Relaxed structures: TiWO5

Biaxial strain was applied to TiWO5 in the (001) plane. Positive strain is tensile. Indices refer to the conventional cell of the ordered crystal (Amm2). The atoms and the rest of the lattice relaxed, so that the only stress is the imposed one.

TiWO5 (Amm2), -1.2% biaxial strain in the (001) plane, relaxed in PBEsol (VASP):
{"group": "Amm2", "cell": {"a": 3.715, "b": 3.756, "c": 12.784}, "sites": [["O", "2a", 0, 0, 0.3267], ["O", "2a", 0, 0, 0.6933], ["O", "2a", 0, 0, 0.993], ["O", "2b", 0.5, 0, 0.1436], ["O", "2b", 0.5, 0, 0.8467], ["Ti", "2a", 0, 0, 0.1451], ["W", "2a", 0, 0, 0.8516]]}

TiWO5 (Amm2), -2.4% biaxial strain in the (001) plane, relaxed in PBEsol (VASP):
{"group": "Amm2", "cell": {"a": 3.67, "b": 3.71, "c": 12.936}, "sites": [["O", "2a", 0, 0, 0.3251], ["O", "2a", 0, 0, 0.6955], ["O", "2a", 0, 0, 0.9934], ["O", "2b", 0.5, 0, 0.1367], ["O", "2b", 0.5, 0, 0.8468], ["Ti", "2a", 0, 0, 0.1473], ["W", "2a", 0, 0, 0.8551]]}

TiWO5 (Amm2), -3.6% biaxial strain in the (001) plane, relaxed in PBEsol (VASP):
{"group": "Amm2", "cell": {"a": 3.625, "b": 3.664, "c": 13.116}, "sites": [["O", "2a", 0, 0, 0.3244], ["O", "2a", 0, 0, 0.6975], ["O", "2a", 0, 0, 0.9937], ["O", "2b", 0.5, 0, 0.1317], ["O", "2b", 0.5, 0, 0.8455], ["Ti", "2a", 0, 0, 0.1489], ["W", "2a", 0, 0, 0.8583]]}

TiWO5 (Amm2), -3.6% biaxial strain in the (001) plane, other dimensions held, relaxed in PBEsol (VASP):
{"group": "Amm2", "cell": {"a": 3.625, "b": 3.664, "c": 12.672}, "sites": [["O", "2a", 0, 0, 0.3252], ["O", "2a", 0, 0, 0.6911], ["O", "2a", 0, 0, 0.9932], ["O", "2b", 0.5, 0, 0.1541], ["O", "2b", 0.5, 0, 0.8445], ["Ti", "2a", 0, 0, 0.1416], ["W", "2a", 0, 0, 0.8503]]}
